Relaxed structures: AgP2

Shear strain was applied to AgP2 between [001] and [010]. The strain is the decrease of the right angle between them, in hundredths of a radian. Only the atoms relaxed in the strained cells.

AgP2 (P21/c), relaxed in PBE:
{"group": "P2_1/c", "cell": {"a": 6.241, "b": 5.116, "c": 7.892, "beta": 113.28}, "sites": [["Ag", "4e", 0.1458, 0.5469, 0.4039], ["P", "4e", 0.275, 0.2312, 0.6999], ["P", "4e", 0.4109, 0.5944, 0.0841]]}

AgP2 (P21/c), +1.5% shear strain between [001] and [010], relaxed in PBE:
{"group": "P-1", "cell": {"a": 5.116, "b": 6.241, "c": 7.893, "alpha": 66.72, "beta": 89.14, "gamma": 89.66}, "sites": [["Ag", "2i", 0.0449, 0.1447, 0.0962], ["Ag", "2i", 0.451, 0.1467, 0.5963], ["P", "2i", 0.094, 0.4113, 0.4146], ["P", "2i", 0.2321, 0.723, 0.6997], ["P", "2i", 0.2696, 0.727, 0.2001], ["P", "2i", 0.4051, 0.4104, 0.9171]]}

AgP2 (P21/c), +3% shear strain between [001] and [010], relaxed in PBE:
{"group": "P-1", "cell": {"a": 5.117, "b": 6.241, "c": 7.893, "alpha": 66.72, "beta": 88.28, "gamma": 89.32}, "sites": [["Ag", "2i", 0.0432, 0.143, 0.0967], ["Ag", "2i", 0.449, 0.1472, 0.5969], ["P", "2i", 0.0936, 0.4117, 0.4135], ["P", "2i", 0.2331, 0.7208, 0.6995], ["P", "2i", 0.2703, 0.7288, 0.2002], ["P", "2i", 0.4046, 0.4099, 0.9185]]}

AgP2 (P21/c), +4.5% shear strain between [001] and [010], relaxed in PBE:
{"group": "P-1", "cell": {"a": 5.118, "b": 6.241, "c": 7.894, "alpha": 113.28, "beta": 91.77, "gamma": 91.02}, "sites": [["Ag", "2i", 0.0408, 0.7611, 0.9028], ["Ag", "2i", 0.4464, 0.2549, 0.4023], ["P", "2i", 0.0933, 0.1755, 0.5877], ["P", "2i", 0.2343, 0.5824, 0.3009], ["P", "2i", 0.2712, 0.0691, 0.7997], ["P", "2i", 0.404, 0.6708, 0.0802]]}
